Trigonal SrCa3Rh6Zn2 from first principles

This crystal was modelled from Sr2Rh3Zn (R-3m) by replacing 75% of the Sr by Ca in an ordered pattern.

We optimised the atoms and lattice with plane-wave r2SCAN, keeping the symmetry. For comparison we relaxed it with PBEsol and the machine-learned potential PET-OMat-S.

Computing times, on virtual CPUs of a shared AMD EPYC server
Method | k-points | One run
r2SCAN | 6×6×6 | 1.9 min on 1 CPU
PBEsol | 6×6×6 | 78 s on 1 CPU
PET-OMat-S | n/a | under 1 s on 1 CPU
One run is the wall time to compute the 12-atom cell from scratch, at fixed geometry with those k-points, plus any analysis of its bands, orbitals and charges, which differs between methods.

The density of states is a broadened average over interpolated bands, and can be 20% or more from the value at the Fermi level itself.

The crystal is trigonal (R3m). Its primitive cell in POSCAR format:
SrCa3Rh6Zn2
1.0
-2.736 -4.7389 0
2.736 -4.7389 0
-2.736 -1.5796 8.3246
Zn Ca Sr Rh
2 3 1 6
Direct
0.0006 0.9997 0.9992
0.9999 0.5 0.5001
0.6254 0.1873 0.5619
0.3764 0.3118 0.9353
0.3729 0.8135 0.4406
0.6244 0.6878 0.0634
0.9972 0.2504 0.2532
0.0033 0.7499 0.7466
0.4992 0.2504 0.2532
0.5002 0.7499 0.7466
0.9972 0.7524 0.2532
0.0033 0.2469 0.7466

At 0 K, r2SCAN finds no imaginary vibration at the zone centre. Its r2SCAN energy of mixing from Sr2Rh3Zn and Ca2Rh3Zn in the R-3m structure is +5 meV/atom.

Property | Method and value
Formation energy (eV/atom) | r2SCAN gives −0.463, PBEsol gives −0.398, PET-OMat-S gives −0.421
Volume per atom (Å³) | r2SCAN gives 17.99, PBEsol gives 17.60, PET-OMat-S gives 18.56
Bulk modulus (GPa) | PBEsol gives 114, PET-OMat-S gives 97
Density of states within 0.4 eV of E_F (states/eV per atom) | r2SCAN gives 0.79, PBEsol gives 0.87
Shear modulus (GPa) | PBEsol gives 42, PET-OMat-S gives 38
Debye temperature from elasticity (K) | PBEsol gives 303, PET-OMat-S gives 291

It has no band gap in r2SCAN, and the states at the Fermi level are mainly Rh d.